Relaxed structures: InGa4P4Sb

One point defect at a time was put into InGa4P4Sb: In-on-P antisite (site 2 of 4); In-on-Ga antisite (site 2 of 4); Ga vacancy (site 3 of 4). The perfect cell has 30 atoms. Its lattice was held, and the atoms relaxed.

InGa4P4Sb (Cm), relaxed in PBE (VASP):
{"group": "Cm", "cell": {"a": 7.028, "b": 4.058, "c": 16.765, "beta": 98.03}, "sites": [["Ga", "2a", 0.0922, 0.5, 0.7765], ["Ga", "2a", 0.1965, 0, 0.59], ["Ga", "2a", 0.3008, 0.5, 0.4018], ["Ga", "2a", 0.4046, 0, 0.2148], ["In", "2a", 0.0051, 0, 0.0143], ["P", "2a", 0.0446, 0.5, 0.6343], ["P", "2a", 0.1489, 0, 0.4463], ["P", "2a", 0.2523, 0.5, 0.2582], ["P", "2a", 0.3574, 0, 0.071], ["Sb", "2a", 0.4477, 0.5, 0.8428]]}

A neutral In-on-P antisite (site 2 of 4) in InGa4P4Sb (Cm), 30-atom cell, spin-polarized, relaxed in PBE (VASP):
30
Lattice="0 7.0279 0 -6.0863 3.514 0 0 -2.3426 16.6008" pbc="T T T"
Sb -6.068 3.527 2.592
Sb -2.047 3.527 2.592
Sb -4.058 7.012 2.607
Ga -4.058 2.333 3.712
Ga -0.021 2.357 3.705
Ga -2.008 5.871 3.705
P -4.058 2.324 6.068
P -0.025 2.363 6.061
P -2.004 5.877 6.061
Ga -4.058 4.698 6.628
Ga -2.029 1.177 6.837
Ga 0 4.691 6.837
P -2.029 1.171 9.218
P -6.086 8.199 9.218
In -4.058 4.681 9.296
Ga -0.142 -0.08 9.922
Ga -1.886 3.434 9.922
Ga -4.058 7.197 9.918
P -0.02 -0.014 12.328
P -2.009 3.5 12.328
P -4.058 7.041 12.324
Ga -4.058 2.348 13.036
Ga -6.08 5.849 13.043
Ga -2.035 5.849 13.043
P -4.058 2.344 15.423
P -6.079 5.842 15.436
P -2.036 5.842 15.436
In -2.032 1.163 16.345
In -6.083 8.191 16.345
In -4.058 4.673 16.376

A neutral In-on-Ga antisite (site 2 of 4) in InGa4P4Sb (Cm), 30-atom cell, relaxed in PBE (VASP):
30
Lattice="0 7.0279 0 -6.0863 3.514 0 0 -2.3426 16.6008" pbc="T T T"
Sb -6.066 3.526 2.584
Sb -2.049 3.526 2.584
Sb -4.058 7.004 2.59
Ga -4.058 2.313 3.673
Ga -0.029 2.358 3.673
Ga -2 5.872 3.673
P -4.058 2.216 6.022
P -0.11 2.406 6.023
P -1.919 5.92 6.023
Ga -2.029 1.172 6.81
In -4.058 4.685 6.786
Ga 0 4.686 6.81
P -2.029 1.171 9.198
P -6.086 8.199 9.198
P -4.058 4.684 9.322
Ga -0.012 -0.006 9.965
Ga -2.017 3.508 9.965
Ga -4.058 7.039 9.965
P -0.01 -0.002 12.341
P -2.019 3.512 12.341
P -4.058 7.039 12.34
Ga -4.058 2.349 13.039
Ga -6.083 5.857 13.051
Ga -2.032 5.857 13.051
P -4.058 2.344 15.414
P -6.084 5.853 15.431
P -2.032 5.853 15.431
In -2.034 1.173 16.35
In -4.058 4.677 16.36
In -6.081 8.201 16.35

A neutral Ga vacancy (site 3 of 4) in InGa4P4Sb (Cm), 30-atom cell, spin-polarized, relaxed in PBE (VASP):
29
Lattice="0 7.0279 0 -6.0863 3.514 0 0 -2.3426 16.6008" pbc="T T T"
Sb 0 0 2.591
Sb -2.031 3.517 2.596
Sb -4.056 7.031 2.596
Ga -4.059 2.349 3.766
Ga 0 2.348 3.762
Ga -2.028 5.863 3.766
P -4.062 2.342 6.119
P 0 2.334 6.115
P -2.025 5.856 6.119
Ga -2.02 1.164 6.906
Ga -4.067 4.678 6.906
Ga 0 4.693 6.91
P -2.071 1.19 9.259
P 0 4.643 9.261
P -4.015 4.704 9.259
Ga -2.023 3.512 9.917
Ga -4.063 7.026 9.917
P 0 0.003 12.12
P -2.028 3.516 12.313
P -4.058 7.03 12.313
Ga 0 2.29 12.951
Ga -4.106 2.373 12.951
Ga -1.981 5.887 12.951
P -4.067 2.346 15.379
P 0 2.33 15.378
P -2.019 5.86 15.379
In -2.033 1.172 16.312
In -4.054 4.686 16.312
In 0 4.68 16.313
